Tetragonal ReFePdNi5 from first principles

This crystal was built from MnFePdNi5 (P4/mmm; itself made from Ni3Fe by substitution) by replacing Mn by Re.

How was it computed?
We optimised the atoms and lattice with plane-wave PBEsol in GPAW, keeping the symmetry. We then ran r2SCAN+rVV10 (VASP) on the result. For comparison we relaxed it with the machine-learned potential MACE-MPA-0.

Computing times, on virtual CPUs of a shared server
Method | k-points | One run
PBEsol (GPAW) | 11×11×6 | 6.4 min on 8 CPUs
r2SCAN+rVV10 (VASP) | 11×11×6 | not given
MACE-MPA-0 | n/a | under 1 s on 1 CPU
One run is the wall time to compute the 8-atom cell from scratch, at fixed geometry with those k-points, plus any analysis of its bands, orbitals and charges, which differs between methods.

The density of states is a broadened average over interpolated bands, and can be 20% or more from the value at the Fermi level itself. The spins were started parallel, and another order may lie lower.

What does the calculation predict?
Formation energy (eV/atom): PBEsol gives 0.029, MACE-MPA-0 gives 0.033
Spin moment per atom (μB): PBEsol gives 0.57, r2SCAN+rVV10 gives 0.79
Volume per atom (Å³): PBEsol gives 11.63, MACE-MPA-0 gives 12.19
Bulk modulus (GPa): MACE-MPA-0 gives 204
Density of states at E_F (states/eV per atom): PBEsol gives 1.34, r2SCAN+rVV10 gives 0.90

It has no band gap in PBEsol, and the states at the Fermi level are mainly Ni d, Fe d and Re d.

What is known of its stability?
At 0 K, MACE-MPA-0 finds no imaginary vibration in a supercell of 32 atoms. In PBEsol it is unstable against its elements.

Where are the atoms?
data_ReFePdNi5
_symmetry_space_group_name_H-M 'P4/mmm'
_symmetry_Int_Tables_number 123
_cell_length_a 3.604
_cell_length_b 3.604
_cell_length_c 7.161
_cell_angle_alpha 90
_cell_angle_beta 90
_cell_angle_gamma 90
loop_
_atom_site_label
_atom_site_fract_x
_atom_site_fract_y
_atom_site_fract_z
Re1 0 0 0
Fe1 0 0 0.5
Ni1 0 0.5 0.2412
Ni2 0.5 0.5 0
Pd1 0.5 0.5 0.5